Relaxed structures: WS2

In a sheet of strained WS2, one S atom in 24 was replaced by P, Cl or Sb. All runs used one cell of 36 atoms, in which the atoms relaxed at a fixed lattice.

A sheet of WS2, under -2% of biaxial strain in its plane, relaxed in PBE (Quantum ESPRESSO):
36
Lattice="0 10.8189 0 -9.3695 -5.4095 0 0 0 16.1498" pbc="T T F"
S -6.246 -3.606 6.48
S -7.808 -0.902 6.48
S -4.685 -0.902 6.48
S -1.562 -0.902 6.48
S -6.246 1.803 6.48
S -3.123 1.803 6.48
S 0 1.803 6.48
S -7.808 4.508 6.48
S -4.685 4.508 6.48
S -1.562 4.508 6.48
S -3.123 7.213 6.48
S 0 7.213 6.48
W -7.808 -4.508 8.075
W -6.246 -1.803 8.075
W -3.123 -1.803 8.075
W -7.808 0.902 8.075
W -4.685 0.902 8.075
W -1.562 0.902 8.075
W -6.246 3.606 8.075
W -3.123 3.606 8.075
W 0 3.606 8.075
W -4.685 6.311 8.075
W -1.562 6.311 8.075
W 0 9.016 8.075
S -6.246 -3.606 9.67
S -7.808 -0.902 9.67
S -4.685 -0.902 9.67
S -1.562 -0.902 9.67
S -6.246 1.803 9.67
S -3.123 1.803 9.67
S 0 1.803 9.67
S -7.808 4.508 9.67
S -4.685 4.508 9.67
S -1.562 4.508 9.67
S -3.123 7.213 9.67
S 0 7.213 9.67

P substituting for S in a sheet of WS2, under -2% of biaxial strain in its plane, 1 in 24, relaxed in PBE (Quantum ESPRESSO):
36
Lattice="0 10.8189 0 -9.3695 -5.4095 0 0 0 16.1498" pbc="T T F"
P 0 1.803 6.395
S -6.259 -3.608 6.483
S -7.816 -0.911 6.483
S -4.685 -0.902 6.481
S -1.557 -0.89 6.483
S -6.246 1.803 6.477
S -3.111 1.801 6.483
S -7.812 4.52 6.483
S -4.684 4.508 6.481
S -1.554 4.498 6.483
S -3.123 7.213 6.477
S 0 7.213 6.481
W -7.822 -4.5 8.081
W -6.248 -1.804 8.077
W -7.806 0.9 8.076
W -4.685 0.904 8.076
W -1.547 0.91 8.081
W -6.248 3.605 8.076
W -3.122 3.606 8.077
W 0 3.59 8.081
W -4.685 6.313 8.076
W -1.564 6.31 8.076
W -3.121 9.015 8.076
W 0 9.017 8.077
S -6.242 -3.603 9.674
S -7.803 -0.899 9.674
S -4.684 -0.901 9.668
S -6.246 1.803 9.671
S -3.127 1.806 9.674
S 0 1.803 9.686
S -7.808 4.503 9.674
S -4.686 4.508 9.668
S -1.566 4.51 9.674
S -3.123 7.213 9.671
S 0 7.212 9.668
S -1.561 9.912 9.674

Cl substituting for S in a sheet of WS2, under -2% of biaxial strain in its plane, 1 in 24, relaxed in PBE (Quantum ESPRESSO):
36
Lattice="0 10.8189 0 -9.3695 -5.4095 0 0 0 16.1498" pbc="T T F"
Cl 0 1.803 6.361
S -7.809 -0.89 6.47
S -4.698 -0.909 6.493
S -1.572 -0.906 6.47
S -6.246 1.803 6.482
S -3.132 1.797 6.47
S -7.798 4.503 6.47
S -4.672 4.5 6.493
S -1.56 4.519 6.47
S -6.237 7.206 6.47
S -3.123 7.213 6.482
S 0 7.228 6.493
W -6.276 -1.82 8.079
W -7.805 0.896 8.079
W -4.681 0.907 8.079
W -1.593 0.883 8.081
W -6.253 3.606 8.079
W -3.094 3.589 8.079
W 0 3.643 8.081
W -7.776 6.293 8.081
W -4.688 6.317 8.079
W -1.565 6.305 8.079
W -3.117 9.016 8.079
W 0 9.05 8.079
S 0 1.803 9.637
S -7.821 -0.897 9.686
S -4.694 -0.907 9.669
S -1.572 -0.892 9.686
S -6.246 1.803 9.678
S -3.12 1.79 9.686
S -7.798 4.517 9.686
S -4.676 4.503 9.669
S -1.548 4.512 9.686
S -6.249 7.199 9.686
S -3.123 7.213 9.678
S 0 7.223 9.669

Sb substituting for S in a sheet of WS2, under -2% of biaxial strain in its plane, 1 in 24, relaxed in PBE (Quantum ESPRESSO):
36
Lattice="0 10.8189 0 -9.3695 -5.4095 0 0 0 16.1498" pbc="T T F"
Sb 0 1.803 5.936
S -7.804 -0.896 6.494
S -4.689 -0.904 6.5
S -6.246 1.803 6.499
S -3.131 1.804 6.494
S -7.805 4.501 6.494
S -4.681 4.506 6.5
S -1.566 4.514 6.494
S -6.239 7.213 6.494
S -3.123 7.213 6.499
S 0 7.217 6.5
S -1.565 9.911 6.494
W -7.811 -4.506 8.082
W -6.254 -1.808 8.091
W -3.126 -1.806 8.095
W -7.807 0.905 8.095
W -4.688 0.901 8.095
W -1.559 0.903 8.082
W -6.244 3.604 8.095
W -3.116 3.602 8.091
W 0 3.603 8.082
W -4.681 6.31 8.095
W -1.562 6.315 8.095
W 0 9.025 8.091
S -7.813 -0.901 9.686
S -4.691 -0.905 9.686
S -1.565 -0.897 9.686
S -6.246 1.803 9.692
S -3.121 1.798 9.686
S 0 1.803 9.654
S -7.804 4.512 9.686
S -4.679 4.504 9.686
S -1.556 4.509 9.686
S -6.248 7.207 9.686
S -3.123 7.213 9.692
S 0 7.219 9.686
